Relaxed structures: Ta3CrSe8

In a sheet of Ta3CrSe8, a fraction x of the Se atoms was replaced by Te. Every composition used one cell of 12 atoms with 8 of these sites, and the atoms and the in-plane lattice relaxed.

A sheet of Ta3CrTe3Se5, spin-polarized, relaxed in LDA:
12
Lattice="0 -11.7094 0 3.41 0 0 0 0 16.468" pbc="T T F"
Te 0 -1.946 6.232
Se 1.705 -4.866 6.544
Se 1.705 -10.786 6.664
Te 0 -7.712 6.652
Cr 0 -5.423 8.121
Ta 1.705 -2.875 8.213
Ta 0 -0.215 8.313
Ta 1.705 -9.071 8.423
Se 1.705 -6.662 9.396
Se 0 -3.899 9.865
Se 1.705 -1.07 10.03
Te 0 -9.877 10.356

A sheet of Ta3CrTe4Se4, spin-polarized, not the ground state, relaxed in LDA:
12
Lattice="0 -12.0148 0 3.4146 0 0 0 0 16.5061" pbc="T T F"
Te 0 -1.979 6.275
Te 0 -7.958 6.466
Se 1.707 -11.075 6.56
Se 1.707 -4.997 6.842
Ta 1.707 -2.793 8.243
Ta 1.707 -9.222 8.263
Cr 0 -6.007 8.253
Ta 0 0 8.253
Se 1.707 -7.018 9.664
Se 1.707 -0.939 9.946
Te 0 -4.056 10.041
Te 0 -10.036 10.231

A sheet of Ta3CrTe7Se, spin-polarized, relaxed in LDA:
12
Lattice="0 -11.9582 0 3.5198 0 0 0 0 16.6203" pbc="T T F"
Te 1.76 -11.07 6.334
Te 0 -2.073 6.312
Se 1.76 -4.971 6.706
Te 0 -7.818 6.83
Cr 0 -5.482 8.215
Ta 1.76 -2.9 8.269
Ta 0 -0.177 8.281
Ta 1.76 -9.379 8.354
Te 1.76 -6.871 9.706
Te 0 -3.979 10.179
Te 1.76 -1.022 10.243
Te 0 -10.028 10.29

A sheet of Ta3CrTe8, spin-polarized, not the ground state, relaxed in LDA:
12
Lattice="0 -12.2601 0 3.5423 0 0 0 0 16.6583" pbc="T T F"
Te 1.771 -11.34 6.362
Te 0 -2.036 6.372
Te 0 -8.17 6.663
Te 1.771 -5.084 6.712
Ta 1.771 -9.545 8.332
Cr 0 -6.13 8.329
Ta 1.771 -2.715 8.326
Ta 0 0 8.329
Te 1.771 -7.176 9.946
Te 0 -4.09 9.995
Te 0 -10.224 10.287
Te 1.771 -0.92 10.296
